Relaxed structures: InCu2Sb

Films of InCu2Sb with (11-20) faces were cut to different thicknesses. Each has the bulk's composition, and bare surfaces. Indices refer to the conventional cell of the ordered crystal (P-6m2). The in-plane lattice was held at the bulk's, and all atoms relaxed.

InCu2Sb (P-6m2), relaxed in r2SCAN+rVV10 (our DFT code):
{"group": "P-6m2", "cell": {"a": 4.12, "c": 5.005}, "sites": [["Cu", "2h", "1/3", "2/3", 0.248], ["In", "1b", 0, 0, 0.5], ["Sb", "1e", "2/3", "1/3", 0]]}

InCu2Sb (P-6m2), relaxed in AM05 (SIESTA):
{"group": "P-6m2", "cell": {"a": 4.156, "c": 4.981}, "sites": [["Cu", "2h", "1/3", "2/3", 0.2488], ["In", "1b", 0, 0, 0.5], ["Sb", "1e", "2/3", "1/3", 0]]}

The (11-20) surface of InCu2Sb (P-6m2), 6.3 Å film, relaxed in PBE (our DFT code):
12
Lattice="5.089 0 0 0 7.2602 0 0 0 17.1917" pbc="T T F"
Sb 0 3.658 6.385
In 2.545 1.184 6.591
Cu 1.26 6.005 6.664
Cu 3.829 6.005 6.664
Sb 0 0.133 8.596
Cu 1.219 2.501 8.596
Cu 3.87 2.501 8.596
In 2.545 4.723 8.596
Cu 1.26 6.005 10.528
Cu 3.829 6.005 10.528
In 2.545 1.184 10.601
Sb 0 3.658 10.806

The (11-20) surface of InCu2Sb (P-6m2), 6.3 Å film, relaxed in r2SCAN+rVV10 (our DFT code):
12
Lattice="5.0047 0 0 0 7.1368 0 0 0 17.1917" pbc="T T F"
Sb 0 3.586 6.4
In 2.502 1.172 6.622
Cu 1.242 5.907 6.691
Cu 3.762 5.907 6.691
Sb 0 0.119 8.596
Cu 1.2 2.456 8.596
Cu 3.805 2.456 8.596
In 2.502 4.644 8.596
Cu 1.242 5.907 10.5
Cu 3.762 5.907 10.5
In 2.502 1.172 10.569
Sb 0 3.586 10.792

The (11-20) surface of InCu2Sb (P-6m2), 6.3 Å film, relaxed in AM05 (SIESTA):
12
Lattice="4.9822 0 0 0 7.1971 0 0 0 17.1917" pbc="T T F"
Sb 0 3.575 6.36
In 2.491 1.213 6.566
Cu 1.238 5.957 6.616
Cu 3.744 5.957 6.616
Sb 0 0.111 8.596
Cu 1.201 2.478 8.596
Cu 3.781 2.478 8.596
In 2.491 4.711 8.596
In 2.491 1.213 10.625
Cu 1.238 5.957 10.576
Cu 3.744 5.957 10.576
Sb 0 3.575 10.831

The (11-20) surface of InCu2Sb (P-6m2), 8.4 Å film, relaxed in PBE (our DFT code):
16
Lattice="5.089 0 0 0 7.2602 0 0 0 19.2875" pbc="T T F"
Sb 0 3.615 6.414
In 2.545 1.16 6.51
Cu 1.277 5.943 6.653
Cu 3.812 5.943 6.653
Sb 0 0.087 8.553
Cu 1.245 2.512 8.557
Cu 3.844 2.512 8.557
In 2.545 4.849 8.741
In 2.545 1.218 10.547
Sb 0 3.717 10.735
Cu 1.245 6.142 10.73
Cu 3.844 6.142 10.73
Cu 1.277 2.313 12.634
Cu 3.812 2.313 12.634
In 2.545 4.791 12.778
Sb 0 7.245 12.873

The (11-20) surface of InCu2Sb (P-6m2), 8.4 Å film, relaxed in r2SCAN+rVV10 (our DFT code):
16
Lattice="5.0047 0 0 0 7.1368 0 0 0 19.2875" pbc="T T F"
Sb 0 3.544 6.458
In 2.502 1.157 6.572
Cu 1.257 5.855 6.697
Cu 3.747 5.855 6.697
Sb 0 0.081 8.573
Cu 1.226 2.459 8.59
Cu 3.779 2.459 8.59
In 2.502 4.757 8.737
In 2.502 1.188 10.551
Sb 0 3.649 10.715
Cu 1.226 6.027 10.697
Cu 3.779 6.027 10.697
Cu 1.257 2.287 12.591
Cu 3.747 2.287 12.591
In 2.502 4.726 12.715
Sb 0 7.113 12.83

The (11-20) surface of InCu2Sb (P-6m2), 8.4 Å film, relaxed in AM05 (SIESTA):
16
Lattice="4.9822 0 0 0 7.1971 0 0 0 19.2875" pbc="T T F"
Sb 0 3.531 6.376
In 2.491 1.168 6.503
Cu 1.25 5.886 6.632
Cu 3.732 5.886 6.632
Cu 1.225 2.502 8.549
Cu 3.758 2.502 8.549
Sb 0 0.083 8.567
In 2.491 4.832 8.754
In 2.491 1.233 10.533
Sb 0 3.682 10.721
Cu 1.225 6.1 10.739
Cu 3.758 6.1 10.739
Cu 1.25 2.287 12.656
Cu 3.732 2.287 12.656
In 2.491 4.767 12.785
Sb 0 7.129 12.911

The (11-20) surface of InCu2Sb (P-6m2), 10.5 Å film, relaxed in PBE (our DFT code):
20
Lattice="5.089 0 0 0 7.2602 0 0 0 21.3833" pbc="T T F"
In 2.545 1.12 6.548
Sb 0 3.645 6.465
Cu 1.27 5.967 6.635
Cu 3.819 5.967 6.635
Sb 0 0.074 8.569
Cu 1.252 2.467 8.57
Cu 3.837 2.467 8.57
In 2.545 4.805 8.666
In 2.545 1.276 10.692
Sb 0 3.646 10.692
Cu 1.246 6.116 10.692
Cu 3.843 6.116 10.692
In 2.545 4.805 12.717
Sb 0 0.074 12.815
Cu 1.252 2.467 12.813
Cu 3.837 2.467 12.813
Cu 1.27 5.967 14.748
Cu 3.819 5.967 14.748
In 2.545 1.12 14.836
Sb 0 3.645 14.918

The (11-20) surface of InCu2Sb (P-6m2), 10.5 Å film, relaxed in r2SCAN+rVV10 (our DFT code):
20
Lattice="5.0047 0 0 0 7.1368 0 0 0 21.3833" pbc="T T F"
Sb 0 3.571 6.518
In 2.502 1.119 6.613
Cu 1.251 5.876 6.699
Cu 3.754 5.876 6.699
Sb 0 0.067 8.606
Cu 1.233 2.422 8.614
Cu 3.772 2.422 8.614
In 2.502 4.721 8.687
In 2.502 1.244 10.692
Sb 0 3.591 10.692
Cu 1.229 6.004 10.692
Cu 3.776 6.004 10.692
In 2.502 4.721 12.696
Sb 0 0.067 12.778
Cu 1.233 2.422 12.769
Cu 3.772 2.422 12.769
Cu 1.251 5.876 14.684
Cu 3.754 5.876 14.684
In 2.502 1.119 14.77
Sb 0 3.571 14.865

The (11-20) surface of InCu2Sb (P-6m2), 10.5 Å film, relaxed in AM05 (SIESTA):
20
Lattice="4.9822 0 0 0 7.1971 0 0 0 21.3833" pbc="T T F"
In 2.491 1.141 6.549
Sb 0 3.56 6.453
Cu 1.247 5.913 6.615
Cu 3.736 5.913 6.615
Sb 0 0.066 8.577
Cu 1.232 2.446 8.59
Cu 3.75 2.446 8.59
In 2.491 4.779 8.678
In 2.491 1.271 10.692
Sb 0 3.627 10.692
Cu 1.226 6.07 10.692
Cu 3.756 6.07 10.692
In 2.491 4.779 12.705
Sb 0 0.066 12.806
Cu 1.232 2.446 12.793
Cu 3.75 2.446 12.793
In 2.491 1.141 14.834
Cu 1.247 5.913 14.768
Cu 3.736 5.913 14.768
Sb 0 3.56 14.93

The (11-20) surface of InCu2Sb (P-6m2), 12.6 Å film, relaxed in PBE (our DFT code):
24
Lattice="5.089 0 0 0 7.2602 0 0 0 23.4792" pbc="T T F"
Sb 0 3.632 6.536
In 2.545 1.149 6.567
Cu 1.271 5.974 6.63
Cu 3.818 5.974 6.63
Sb 0 0.066 8.564
Cu 1.25 2.45 8.64
Cu 3.839 2.45 8.64
In 2.545 4.78 8.633
In 2.545 1.245 10.716
Cu 1.256 6.092 10.652
Cu 3.833 6.092 10.652
Sb 0 3.658 10.751
Sb 0 0.028 12.728
Cu 1.256 2.461 12.827
Cu 3.833 2.461 12.827
In 2.545 4.875 12.763
In 2.545 1.15 14.846
Cu 1.25 6.08 14.839
Cu 3.839 6.08 14.839
Sb 0 3.697 14.915
Cu 1.271 2.344 16.849
Cu 3.818 2.344 16.849
Sb 0 0.002 16.943
In 2.545 4.779 16.912

The (11-20) surface of InCu2Sb (P-6m2), 12.6 Å film, relaxed in r2SCAN+rVV10 (our DFT code):
24
Lattice="5.0047 0 0 0 7.1368 0 0 0 23.4792" pbc="T T F"
Sb 0 3.559 6.599
In 2.502 1.145 6.656
Cu 1.251 5.883 6.71
Cu 3.753 5.883 6.71
Sb 0 0.06 8.618
Cu 1.23 2.406 8.699
Cu 3.775 2.406 8.699
In 2.502 4.697 8.674
In 2.502 1.217 10.734
Cu 1.237 5.982 10.669
Cu 3.767 5.982 10.669
Sb 0 3.6 10.766
Sb 0 0.031 12.714
In 2.502 4.785 12.745
Cu 1.237 2.414 12.81
Cu 3.767 2.414 12.81
In 2.502 1.129 14.806
Cu 1.23 5.974 14.78
Cu 3.775 5.974 14.78
Sb 0 3.629 14.861
Cu 1.251 2.315 16.769
Cu 3.753 2.315 16.769
In 2.502 4.714 16.823
Sb 0 7.127 16.88

The (11-20) surface of InCu2Sb (P-6m2), 12.6 Å film, relaxed in AM05 (SIESTA):
24
Lattice="4.9822 0 0 0 7.1971 0 0 0 23.4792" pbc="T T F"
Sb 0 3.553 6.548
In 2.491 1.18 6.582
Cu 1.248 5.93 6.608
Cu 3.734 5.93 6.608
Sb 0 0.055 8.572
In 2.491 4.748 8.633
Cu 1.229 2.424 8.686
Cu 3.753 2.424 8.686
Cu 1.235 6.037 10.643
Cu 3.747 6.037 10.643
In 2.491 1.234 10.742
Sb 0 3.631 10.771
Sb 0 0.032 12.708
In 2.491 4.833 12.737
Cu 1.235 2.438 12.836
Cu 3.747 2.438 12.836
In 2.491 1.149 14.846
Cu 1.229 6.023 14.793
Cu 3.753 6.023 14.793
Sb 0 3.654 14.907
Cu 1.248 2.332 16.871
Cu 3.734 2.332 16.871
In 2.491 4.779 16.898
Sb 0 7.152 16.931
